Tetragonal BiInO2S from first principles

This crystal was modelled from BiInO2Se (I4mm; itself made from Bi2O2Se by substitution) by replacing Se by S.

Method
LDA: plane-wave DFT (VASP), gave the structure
HSE06: hybrid DFT (our DFT code), at the LDA geometry
SevenNet-l3i5: machine-learned potential, relaxed for itself
r2SCAN: meta-GGA DFT (our DFT code), at the LDA geometry

Computing times, on virtual CPUs of a shared Intel Xeon (Granite Rapids) server
Method | k-points | One run
LDA (VASP) | 11×11×11 | not given
r2SCAN (our DFT code) | 11×11×11 | 3.6 min on 1 CPU
HSE06 (our DFT code) | 6×6×6 | 2.5 min on 2 CPUs
SevenNet-l3i5 | n/a | under 1 s on 1 CPU
One run is the wall time to compute the 5-atom cell from scratch, at fixed geometry with those k-points, plus any analysis of its bands, orbitals and charges, which differs between methods.

A machine-learned potential finds that this structure, once disturbed, distorts and gains at least 182 meV per atom. Spin-orbit coupling is left out of the properties listed below, though the crystal holds Bi. The formation energy's elemental references include the S8 molecule. In r2SCAN, the conduction edge lies off the points of symmetry and was only roughly located, which at times puts the electron mass 10% or more off.

Structure
The crystal is tetragonal (I4mm). Its primitive cell in fractional coordinates:
a, b, c = 3.696, 3.696, 6.412 Å; α, β, γ = 106.75°, 73.25°, 90°
O 0.2557 0.2443 0.4885
O 0.7557 0.7443 0.4885
S 0.9813 0.0187 0.0374
In 0.3567 0.6433 0.2866
Bi 0.6505 0.3495 0.6989

In has 4 O at 2.19 and 4 S at 2.99 Å; Bi has 4 O at 2.22 and 4 S at 3.28 Å.

Properties
Band gap (eV): LDA gives 0.19, HSE06 gives 1.09, r2SCAN gives 0.72
Formation energy (eV/atom): LDA gives −1.212, SevenNet-l3i5 gives −0.987
Volume per atom (Å³): LDA gives 16.00, SevenNet-l3i5 gives 16.96
Harmonic-mean electron mass (m_e): r2SCAN gives 0.682

Stability
At 0 K, SevenNet-l3i5 finds it unstable, with imaginary vibration at the zone centre (down to 82i cm⁻¹).